Relaxed structures: ZrSn3S6Se2

In ZrSn3S6Se2, one S atom in 18 (site 4 of 6) was replaced by P or As. All runs used one cell of 36 atoms, in which the atoms and the lattice relaxed.

ZrSn3S6Se2 (P3m1), relaxed in r2SCAN+D3(BJ):
{"group": "P3m1", "cell": {"a": 3.698, "c": 24.105}, "sites": [["S", "1a", 0, 0, 0.127], ["S", "1a", 0, 0, 0.6258], ["S", "1b", "1/3", "2/3", 0.0018], ["S", "1b", "1/3", "2/3", 0.2471], ["S", "1b", "1/3", "2/3", 0.4991], ["S", "1b", "1/3", "2/3", 0.746], ["Se", "1c", "2/3", "1/3", 0.3733], ["Se", "1c", "2/3", "1/3", 0.8747], ["Sn", "1a", 0, 0, 0.9414], ["Sn", "1c", "2/3", "1/3", 0.187], ["Sn", "1c", "2/3", "1/3", 0.6858], ["Zr", "1a", 0, 0, 0.4408]]}

ZrSn3S6Se2 (P3m1), relaxed in rVV10:
{"group": "P3m1", "cell": {"a": 3.768, "c": 23.833}, "sites": [["S", "1a", 0, 0, 0.1243], ["S", "1a", 0, 0, 0.6241], ["S", "1b", "1/3", "2/3", 0.0043], ["S", "1b", "1/3", "2/3", 0.2486], ["S", "1b", "1/3", "2/3", 0.5], ["S", "1b", "1/3", "2/3", 0.7486], ["Se", "1c", "2/3", "1/3", 0.3723], ["Se", "1c", "2/3", "1/3", 0.8725], ["Sn", "1a", 0, 0, 0.9416], ["Sn", "1c", "2/3", "1/3", 0.1863], ["Sn", "1c", "2/3", "1/3", 0.6861], ["Zr", "1a", 0, 0, 0.4414]]}

ZrSn3S6Se2 (P3m1), relaxed in r2SCAN+rVV10:
{"group": "P3m1", "cell": {"a": 3.7, "c": 24.159}, "sites": [["S", "1a", 0, 0, 0.127], ["S", "1a", 0, 0, 0.626], ["S", "1b", "1/3", "2/3", 0.0018], ["S", "1b", "1/3", "2/3", 0.2471], ["S", "1b", "1/3", "2/3", 0.4989], ["S", "1b", "1/3", "2/3", 0.7462], ["Se", "1c", "2/3", "1/3", 0.3733], ["Se", "1c", "2/3", "1/3", 0.8748], ["Sn", "1a", 0, 0, 0.9414], ["Sn", "1c", "2/3", "1/3", 0.1869], ["Sn", "1c", "2/3", "1/3", 0.686], ["Zr", "1a", 0, 0, 0.4407]]}

ZrSn3S6Se2 (P3m1), relaxed in HSE06+D3(BJ):
{"group": "P3m1", "cell": {"a": 3.656, "c": 23.254}, "sites": [["S", "1a", 0, 0, 0.3759], ["S", "1a", 0, 0, 0.8746], ["S", "1b", "1/3", "2/3", 0.2521], ["S", "1b", "1/3", "2/3", 0.4988], ["S", "1b", "1/3", "2/3", 0.7509], ["S", "1b", "1/3", "2/3", 0.9963], ["Se", "1c", "2/3", "1/3", 0.1273], ["Se", "1c", "2/3", "1/3", 0.6292], ["Sn", "1a", 0, 0, 0.0585], ["Sn", "1c", "2/3", "1/3", 0.3141], ["Sn", "1c", "2/3", "1/3", 0.8129], ["Zr", "1a", 0, 0, 0.5593]]}

P substituting for S (site 4 of 6) in ZrSn3S6Se2 (P3m1), 1 in 18, spin-polarized, relaxed in r2SCAN+D3(BJ):
{"group": "P31m", "cell": {"a": 6.436, "c": 23.818}, "sites": [["P", "1a", 0, 0, 0.8721], ["S", "1a", 0, 0, 0.3741], ["S", "2b", "1/3", "2/3", 0.374], ["S", "2b", "1/3", "2/3", 0.876], ["S", "3c", 0, 0.6645, 0.7539], ["S", "3c", 0, 0.6668, 0.2529], ["S", "3c", 0, 0.667, 0.502], ["S", "3c", 0, 0.6703, 0.995], ["Se", "3c", 0, 0.3338, 0.6286], ["Se", "3c", 0, 0.336, 0.1231], ["Sn", "1a", 0, 0, 0.0573], ["Sn", "2b", "1/3", "2/3", 0.0553], ["Sn", "3c", 0, 0.3333, 0.3137], ["Sn", "3c", 0, 0.3411, 0.8155], ["Zr", "1a", 0, 0, 0.5609], ["Zr", "2b", "1/3", "2/3", 0.5605]]}

P substituting for S (site 4 of 6) in ZrSn3S6Se2 (P3m1), 1 in 18, spin-polarized, relaxed in rVV10:
{"group": "P31m", "cell": {"a": 6.56, "c": 23.503}, "sites": [["P", "1a", 0, 0, 0.8761], ["S", "1a", 0, 0, 0.3759], ["S", "2b", "1/3", "2/3", 0.3758], ["S", "2b", "1/3", "2/3", 0.8786], ["S", "3c", 0, 0.3279, 0.992], ["S", "3c", 0, 0.3327, 0.501], ["S", "3c", 0, 0.3331, 0.2502], ["S", "3c", 0, 0.3375, 0.7524], ["Se", "3c", 0, 0.6631, 0.1255], ["Se", "3c", 0, 0.6659, 0.6298], ["Sn", "1a", 0, 0, 0.0574], ["Sn", "2b", "1/3", "2/3", 0.0547], ["Sn", "3c", 0, 0.6611, 0.8165], ["Sn", "3c", 0, 0.6668, 0.3133], ["Zr", "1a", 0, 0, 0.5605], ["Zr", "2b", "1/3", "2/3", 0.5599]]}

P substituting for S (site 4 of 6) in ZrSn3S6Se2 (P3m1), 1 in 18, spin-polarized, relaxed in r2SCAN+rVV10:
{"group": "P31m", "cell": {"a": 6.44, "c": 23.87}, "sites": [["P", "1a", 0, 0, 0.1279], ["S", "1a", 0, 0, 0.6261], ["S", "2b", "1/3", "2/3", 0.1241], ["S", "2b", "1/3", "2/3", 0.6261], ["S", "3c", 0, 0.6645, 0.246], ["S", "3c", 0, 0.6668, 0.7472], ["S", "3c", 0, 0.6671, 0.498], ["S", "3c", 0, 0.6703, 0.0049], ["Se", "3c", 0, 0.3339, 0.3715], ["Se", "3c", 0, 0.336, 0.8768], ["Sn", "1a", 0, 0, 0.9426], ["Sn", "2b", "1/3", "2/3", 0.9445], ["Sn", "3c", 0, 0.3333, 0.6865], ["Sn", "3c", 0, 0.3412, 0.1845], ["Zr", "1a", 0, 0, 0.4391], ["Zr", "2b", "1/3", "2/3", 0.4395]]}

P substituting for S (site 4 of 6) in ZrSn3S6Se2 (P3m1), 1 in 18, spin-polarized, relaxed in HSE06+D3(BJ):
{"group": "P31m", "cell": {"a": 6.362, "c": 22.972}, "sites": [["P", "1a", 0, 0, 0.1252], ["S", "1a", 0, 0, 0.6244], ["S", "2b", "1/3", "2/3", 0.1219], ["S", "2b", "1/3", "2/3", 0.6245], ["S", "3c", 0, 0.6652, 0.2475], ["S", "3c", 0, 0.6669, 0.7492], ["S", "3c", 0, 0.6672, 0.5003], ["S", "3c", 0, 0.6721, 0.0073], ["Se", "3c", 0, 0.334, 0.3689], ["Se", "3c", 0, 0.3373, 0.8751], ["Sn", "1a", 0, 0, 0.9423], ["Sn", "2b", "1/3", "2/3", 0.9454], ["Sn", "3c", 0, 0.3332, 0.6865], ["Sn", "3c", 0, 0.3408, 0.1841], ["Zr", "1a", 0, 0, 0.439], ["Zr", "2b", "1/3", "2/3", 0.4395]]}

As substituting for S (site 4 of 6) in ZrSn3S6Se2 (P3m1), 1 in 18, spin-polarized, relaxed in r2SCAN+D3(BJ):
{"group": "P31m", "cell": {"a": 6.447, "c": 23.819}, "sites": [["As", "1a", 0, 0, 0.1239], ["S", "1a", 0, 0, 0.6259], ["S", "2b", "1/3", "2/3", 0.1247], ["S", "2b", "1/3", "2/3", 0.626], ["S", "3c", 0, 0.6651, 0.2468], ["S", "3c", 0, 0.6668, 0.7469], ["S", "3c", 0, 0.6671, 0.4983], ["S", "3c", 0, 0.6701, 0.0045], ["Se", "3c", 0, 0.3339, 0.3719], ["Se", "3c", 0, 0.3358, 0.8765], ["Sn", "1a", 0, 0, 0.9423], ["Sn", "2b", "1/3", "2/3", 0.9441], ["Sn", "3c", 0, 0.3333, 0.6862], ["Sn", "3c", 0, 0.3443, 0.1852], ["Zr", "1a", 0, 0, 0.4394], ["Zr", "2b", "1/3", "2/3", 0.4399]]}

As substituting for S (site 4 of 6) in ZrSn3S6Se2 (P3m1), 1 in 18, spin-polarized, relaxed in rVV10:
{"group": "P31m", "cell": {"a": 6.573, "c": 23.503}, "sites": [["As", "1a", 0, 0, 0.119], ["S", "1a", 0, 0, 0.6241], ["S", "2b", "1/3", "2/3", 0.122], ["S", "2b", "1/3", "2/3", 0.6241], ["S", "3c", 0, 0.663, 0.2485], ["S", "3c", 0, 0.6669, 0.7496], ["S", "3c", 0, 0.6674, 0.4993], ["S", "3c", 0, 0.6722, 0.0076], ["Se", "3c", 0, 0.3343, 0.3708], ["Se", "3c", 0, 0.3369, 0.8741], ["Sn", "1a", 0, 0, 0.9419], ["Sn", "2b", "1/3", "2/3", 0.9448], ["Sn", "3c", 0, 0.3332, 0.6865], ["Sn", "3c", 0, 0.3425, 0.1844], ["Zr", "1a", 0, 0, 0.4398], ["Zr", "2b", "1/3", "2/3", 0.4406]]}

As substituting for S (site 4 of 6) in ZrSn3S6Se2 (P3m1), 1 in 18, spin-polarized, relaxed in r2SCAN+rVV10:
{"group": "P31m", "cell": {"a": 6.451, "c": 23.872}, "sites": [["As", "1a", 0, 0, 0.1238], ["S", "1a", 0, 0, 0.6261], ["S", "2b", "1/3", "2/3", 0.1246], ["S", "2b", "1/3", "2/3", 0.6262], ["S", "3c", 0, 0.3299, 0.0045], ["S", "3c", 0, 0.3329, 0.4982], ["S", "3c", 0, 0.3332, 0.747], ["S", "3c", 0, 0.3349, 0.2467], ["Se", "3c", 0, 0.6642, 0.8765], ["Se", "3c", 0, 0.6661, 0.3719], ["Sn", "1a", 0, 0, 0.9422], ["Sn", "2b", "1/3", "2/3", 0.9441], ["Sn", "3c", 0, 0.6557, 0.1852], ["Sn", "3c", 0, 0.6667, 0.6864], ["Zr", "1a", 0, 0, 0.4394], ["Zr", "2b", "1/3", "2/3", 0.4398]]}

As substituting for S (site 4 of 6) in ZrSn3S6Se2 (P3m1), 1 in 18, spin-polarized, relaxed in HSE06+D3(BJ):
{"group": "P31m", "cell": {"a": 6.373, "c": 22.982}, "sites": [["As", "1a", 0, 0, 0.8788], ["S", "1a", 0, 0, 0.3756], ["S", "2b", "1/3", "2/3", 0.3755], ["S", "2b", "1/3", "2/3", 0.8774], ["S", "3c", 0, 0.3284, 0.9934], ["S", "3c", 0, 0.3327, 0.4994], ["S", "3c", 0, 0.3331, 0.251], ["S", "3c", 0, 0.3341, 0.7517], ["Se", "3c", 0, 0.6629, 0.1254], ["Se", "3c", 0, 0.6658, 0.6305], ["Sn", "1a", 0, 0, 0.0583], ["Sn", "2b", "1/3", "2/3", 0.0553], ["Sn", "3c", 0, 0.656, 0.815], ["Sn", "3c", 0, 0.6667, 0.3136], ["Zr", "1a", 0, 0, 0.5607], ["Zr", "2b", "1/3", "2/3", 0.56]]}
